Relaxed structures: Cs2IrF6

In Cs2IrF6, every Ir atom was replaced by Ru or Rh. Each began in the structure of Cs2IrF6, and the atoms and the lattice relaxed within its symmetry.

Cs2IrF6 (P-3m1), spin-polarized, relaxed in PBEsol (our DFT code):
{"group": "P-3m1", "cell": {"a": 6.185, "c": 5.027}, "sites": [["Cs", "2d", "1/3", "2/3", 0.2911], ["F", "6i", 0.1518, 0.3036, 0.7865], ["Ir", "1a", 0, 0, 0]]}

Cs2IrF6 (P-3m1), spin-polarized, relaxed in r2SCAN (our DFT code):
{"group": "P-3m1", "cell": {"a": 6.238, "c": 4.991}, "sites": [["Cs", "2d", "1/3", "2/3", 0.2928], ["F", "6i", 0.1504, 0.3008, 0.7836], ["Ir", "1a", 0, 0, 0]]}

Cs2IrF6 (P-3m1), spin-polarized, relaxed in HSE06 (our DFT code):
{"group": "P-3m1", "cell": {"a": 6.299, "c": 5.161}, "sites": [["Cs", "2d", "1/3", "2/3", 0.2928], ["F", "6i", 0.1477, 0.2954, 0.7904], ["Ir", "1a", 0, 0, 0]]}

Cs2IrF6 (P-3m1), spin-polarized, relaxed in BLYP (SIESTA):
{"group": "P-3m1", "cell": {"a": 6.395, "c": 5.157}, "sites": [["Cs", "2d", "1/3", "2/3", 0.2878], ["F", "6i", 0.1499, 0.2998, 0.7867], ["Ir", "1a", 0, 0, 0]]}

Cs2RuF6 (P-3m1), spin-polarized, relaxed in r2SCAN (our DFT code):
{"group": "P-3m1", "cell": {"a": 6.22, "c": 4.999}, "sites": [["Cs", "2d", "1/3", "2/3", 0.2947], ["F", "6i", 0.1488, 0.2977, 0.7846], ["Ru", "1a", 0, 0, 0]]}

Cs2RuF6 (P-3m1), spin-polarized, relaxed in BLYP (SIESTA):
{"group": "P-3m1", "cell": {"a": 6.378, "c": 5.193}, "sites": [["Cs", "2d", "1/3", "2/3", 0.2892], ["F", "6i", 0.1485, 0.2971, 0.7886], ["Ru", "1a", 0, 0, 0]]}

Cs2RhF6 (P-3m1), spin-polarized, relaxed in PBEsol (our DFT code):
{"group": "P-3m1", "cell": {"a": 6.148, "c": 5.033}, "sites": [["Cs", "2d", "1/3", "2/3", 0.291], ["F", "6i", 0.1499, 0.2998, 0.7875], ["Rh", "1a", 0, 0, 0]]}

Cs2RhF6 (P-3m1), spin-polarized, relaxed in r2SCAN (our DFT code):
{"group": "P-3m1", "cell": {"a": 6.208, "c": 4.996}, "sites": [["Cs", "2d", "1/3", "2/3", 0.2934], ["F", "6i", 0.1486, 0.2971, 0.7852], ["Rh", "1a", 0, 0, 0]]}

Cs2RhF6 (P-3m1), spin-polarized, relaxed in HSE06 (our DFT code):
{"group": "P-3m1", "cell": {"a": 6.265, "c": 5.169}, "sites": [["Cs", "2d", "1/3", "2/3", 0.2927], ["F", "6i", 0.1459, 0.2918, 0.793], ["Rh", "1a", 0, 0, 0]]}
